Relaxed structures: CoNi2

Films of CoNi2 with (001) faces were cut to different thicknesses. Each has the bulk's composition, and bare surfaces. Indices refer to the conventional cell of the ordered crystal (Immm). On the cubic axes of the simpler crystal in which Co and Ni aren't told apart, (001) is of the type {110}. The in-plane lattice was held at the bulk's, and all atoms relaxed.

The (001) surface of CoNi2 (Immm), 3.7 Å film, spin-polarized, relaxed in PBEsol:
3
Lattice="2.4426 0 0 0 3.4776 0 0 0 15.4297" pbc="T T F"
Ni 0 0 6.574
Co 1.221 1.739 7.715
Ni 0 0 8.856

The (001) surface of CoNi2 (Immm), 7.3 Å film, spin-polarized, relaxed in PBEsol:
6
Lattice="2.4426 0 0 0 3.4776 0 0 0 19.0967" pbc="T T F"
Ni 0 0 6.579
Co 1.221 1.739 7.708
Ni 0 0 8.934
Ni 1.221 1.739 10.163
Co 0 0 11.389
Ni 1.221 1.739 12.517

The (001) surface of CoNi2 (Immm), 11.0 Å film, spin-polarized, relaxed in PBEsol:
9
Lattice="2.4426 0 0 0 3.4776 0 0 0 22.7637" pbc="T T F"
Ni 0 0 6.574
Co 1.221 1.739 7.694
Ni 0 0 8.938
Ni 1.221 1.739 10.169
Co 0 0 11.382
Ni 1.221 1.739 12.595
Ni 0 0 13.826
Co 1.221 1.739 15.07
Ni 0 0 16.189

The (001) surface of CoNi2 (Immm), 14.7 Å film, spin-polarized, relaxed in PBEsol:
12
Lattice="2.4426 0 0 0 3.4776 0 0 0 26.4307" pbc="T T F"
Ni 0 0 6.575
Co 1.221 1.739 7.695
Ni 0 0 8.939
Ni 1.221 1.739 10.168
Co 0 0 11.376
Ni 1.221 1.739 12.594
Ni 0 0 13.836
Co 1.221 1.739 15.055
Ni 0 0 16.262
Ni 1.221 1.739 17.492
Co 0 0 18.735
Ni 1.221 1.739 19.855
